Crystal record: SbBPAs (R3m)

SbBPAs was modelled from InAlPAs (R3m; itself made from AlP by substitution) by replacing Al by B, then replacing In by Sb.

The geometry is from PBEsol (our DFT code, 420 eV cutoff) under symmetry constraints. Values from the machine-learned potential MACE-MPA-0 follow a separate relaxation.

Computing times, on virtual CPUs of a shared Intel Xeon (Granite Rapids) server
Method | k-points | One run
PBEsol (our DFT code) | 12×12×12 | 2 min on 1 CPU
r2SCAN (VASP) | 12×12×12 | not given
HSEsol+SOC (our DFT code) | 7×7×7 | 3.5 min on 6 CPUs
MACE-MPA-0 | n/a | under 1 s on 1 CPU
One run is the wall time to compute the 4-atom cell from scratch, at fixed geometry with those k-points, plus any analysis of its bands, orbitals and charges, which differs between methods.

The cell's proportions changed by 28% as it relaxed. A machine-learned potential finds that this structure, once disturbed, distorts and gains at least 27 meV per atom. The density of states is a broadened average over interpolated bands, and can be 20% or more from the value at the Fermi level itself. The formation energy's elemental references include orthorhombic P. The Fermi velocity is from interpolated bands, which at times puts it 10 to 20% too low.

Trigonal, R3m (No. 160, hexagonal axes), with a = 3.517 Å, c = 22.796 Å
B 3a (0, 0, 0.5102)
P 3a (0, 0, 0.5953)
As 3a (0, 0, 0.1490)
Sb 3a (0, 0, 0.9955)

Formation energy (eV/atom): PBEsol gives 0.251, MACE-MPA-0 gives 0.189
Volume per atom (Å³): PBEsol gives 20.34, MACE-MPA-0 gives 20.42
Density of states at E_F (states/eV per atom): PBEsol gives 0.20
Highest phonon at Γ (cm⁻¹): PBEsol gives 608, MACE-MPA-0 gives 392
Mean Fermi velocity (10⁵ m/s): PBEsol gives 6.2

It has no band gap in PBEsol, and the states at the Fermi level are mainly As p, Sb p and P p.

At 0 K, PBEsol finds no imaginary vibration at the zone centre, though MACE-MPA-0 finds almost no stiffness against one strain. In PBEsol it is unstable against its elements.